Mo2PtPd6 (C2/m)

The starting structure is a calculated one from the Alexandria database (agm005671945).

VASP relaxed the cell in r2SCAN, with PBE PAW potentials (Mo_sv, Pd, Pt), a 450 eV cutoff, Gaussian smearing of 0.1 eV. A copy was also relaxed with PBEsol (VASP) and the machine-learned potential PET-OMat-S.

Computing times, on virtual CPUs of a shared Intel Xeon server
Method | k-points | One run
r2SCAN (VASP) | 9×9×6 | not given
r2SCAN (GPAW) | 9×9×6 | 15 min on 8 CPUs
PBEsol (VASP) | 9×9×6 | not given
r2SCAN-L (VASP) | 9×9×6 | not given
TM (VASP) | 9×9×6 | not given
PET-OMat-S | n/a | under 1 s on 1 CPU
One run is the wall time to compute the 9-atom cell from scratch, at fixed geometry with those k-points, plus any analysis of its bands, orbitals and charges, which differs between methods.

The density of states is a broadened average over interpolated bands, and can be 20% or more from the value at the Fermi level itself.

The crystal is monoclinic (C2/m). Its primitive cell in extended XYZ format, in Å:
9
Lattice="5.8644 -1.968 -0.0011 5.8644 1.968 -0.0011 -1.962 0 5.8492" pbc="T T T"
Mo 3.954 0 3.838
Mo 5.813 0 2.009
Pd -0.045 0 3.889
Pd 9.812 0 1.958
Pd 1.915 0 1.972
Pd 7.852 0 3.875
Pd 3.948 0 0.022
Pd 5.819 0 5.825
Pt 0 0 0

Property | Method and value
Formation energy (eV/atom) | r2SCAN gives −0.105, PBEsol gives −0.134, PET-OMat-S gives −0.140
Volume per atom (Å³) | r2SCAN gives 15.00, PBEsol gives 14.63, PET-OMat-S gives 15.25
Bulk modulus (GPa) | PET-OMat-S gives 195
Density of states at E_F (states/eV per atom) | r2SCAN gives 0.89, PBEsol gives 0.95

It has no band gap in r2SCAN, and the states at the Fermi level are mainly Pd d and Mo d.

At 0 K, PET-OMat-S finds no imaginary vibration in a supercell of 72 atoms.